Relaxed structures: MnFe4

In MnFe4, every Fe atom was replaced by Co, Ni or Ru. Each began in the structure of MnFe4, and the atoms and the lattice relaxed within its symmetry.

MnFe4 (R-3m), relaxed in PBEsol (VASP) (doubtful):
{"group": "R-3m", "cell": {"a": 2.414, "c": 29.58}, "sites": [["Fe", "6c", 0, 0, 0.0999], ["Fe", "6c", 0, 0, 0.3004], ["Mn", "3b", 0, 0, 0.5]]}

MnFe4 (R-3m), relaxed in revTPSS (VASP) (doubtful):
{"group": "R-3m", "cell": {"a": 2.415, "c": 29.601}, "sites": [["Fe", "6c", 0, 0, 0.0999], ["Fe", "6c", 0, 0, 0.3004], ["Mn", "3b", 0, 0, 0.5]]}

MnFe4 (R-3m), relaxed in PBE (CP2K) (doubtful):
{"group": "R-3m", "cell": {"a": 2.454, "c": 30.084}, "sites": [["Fe", "6c", 0, 0, 0.0997], ["Fe", "6c", 0, 0, 0.3004], ["Mn", "3b", 0, 0, 0.5]]}

MnRu4 (R-3m), relaxed in revTPSS (VASP):
{"group": "R-3m", "cell": {"a": 2.637, "c": 31.999}, "sites": [["Mn", "3b", 0, 0, 0.5], ["Ru", "6c", 0, 0, 0.1032], ["Ru", "6c", 0, 0, 0.2998]]}

MnRu4 (R-3m), relaxed in PBE (CP2K):
{"group": "R-3m", "cell": {"a": 2.679, "c": 32.491}, "sites": [["Mn", "3b", 0, 0, 0.5], ["Ru", "6c", 0, 0, 0.1032], ["Ru", "6c", 0, 0, 0.2998]]}

MnRu4 (R-3m), held on the lattice of MnFe4, relaxed in PBEsol (VASP):
{"group": "R-3m", "cell": {"a": 2.414, "c": 29.58}, "sites": [["Mn", "3b", 0, 0, 0.5], ["Ru", "6c", 0, 0, 0.1034], ["Ru", "6c", 0, 0, 0.2992]]}

MnRu4 (R-3m), held on the lattice of MnFe4, relaxed in PBE (CP2K):
{"group": "R-3m", "cell": {"a": 2.454, "c": 30.084}, "sites": [["Mn", "3b", 0, 0, 0.5], ["Ru", "6c", 0, 0, 0.1034], ["Ru", "6c", 0, 0, 0.2992]]}
